Crystal record: SnPbSb2O4Cl2 (Amm2)

This crystal was modelled from PbSbO2Cl (Cmcm) by replacing 50% of the Pb by Sn in an ordered pattern.

VASP relaxed the cell in PBEsol, with PBE PAW potentials (O, Cl, Sn_d, Sb, Pb_d), a 520 eV cutoff, Gaussian smearing of 0.02 eV. That geometry also served for the hybrid HSE06 (VASP) and r2SCAN (VASP). A copy was also relaxed with the machine-learned potential MACE-MPA-0.

Computing times, on virtual CPUs of a shared Intel Xeon server
Method | k-points | One run
PBEsol (VASP) | 6×6×5 | 3.6 min on 1 CPU
r2SCAN (VASP) | 6×6×5 | 9.2 min on 1 CPU
HSE06 (VASP) | 3×3×3 | 3.1 min on 8 CPUs
MACE-MPA-0 | n/a | under 1 s on 1 CPU
One run is the wall time to compute the 10-atom cell from scratch, at fixed geometry with those k-points, plus any analysis of its bands, orbitals and charges, which differs between methods.

Spin-orbit coupling is left out of the properties listed below, though the crystal holds Pb and Sb.

The crystal is orthorhombic, Amm2 (No. 38), with a = 5.422 Å, b = 5.519 Å, c = 12.036 Å. Its sites are O 8f (0.253, 0.232, 0.0014); Cl 2a (0, 0, 0.7514), 2b (1/2, 0, 0.2624); Sb 2b (1/2, 0, 0.9143), 2a (0, 0, 0.0830); Sn 2b (1/2, 0, 0.6073); Pb 2a (0, 0, 0.3759). Sn has 2 Cl at 3.22 and 4 O at 2.37 Å; Sb has 4 Cl at 3.31 to 3.47 and 4 O at 2.12 to 2.13 Å; Pb has 4 Cl at 3.04 to 3.14 and 4 O at 2.52 Å.

Property | Method and value
Band gap (eV) | PBEsol gives 1.56, HSE06 gives 2.54, r2SCAN gives 2.03
Formation energy (eV/atom) | PBEsol gives −1.359, MACE-MPA-0 gives −1.430
Volume per atom (Å³) | PBEsol gives 18.01, MACE-MPA-0 gives 19.56
Mean static permittivity | PBEsol gives 31.7
Bulk modulus (GPa) | PBEsol gives 58, MACE-MPA-0 gives 42
Harmonic-mean electron mass (m_e) | PBEsol gives 0.326, r2SCAN gives 0.340
Harmonic-mean hole mass (m_e) | PBEsol gives 1.04, r2SCAN gives 1.05

In PBEsol the gap is indirect; the valence edge is mainly Cl p, O p and Sn s.

At 0 K, PBEsol finds no imaginary vibration at the zone centre.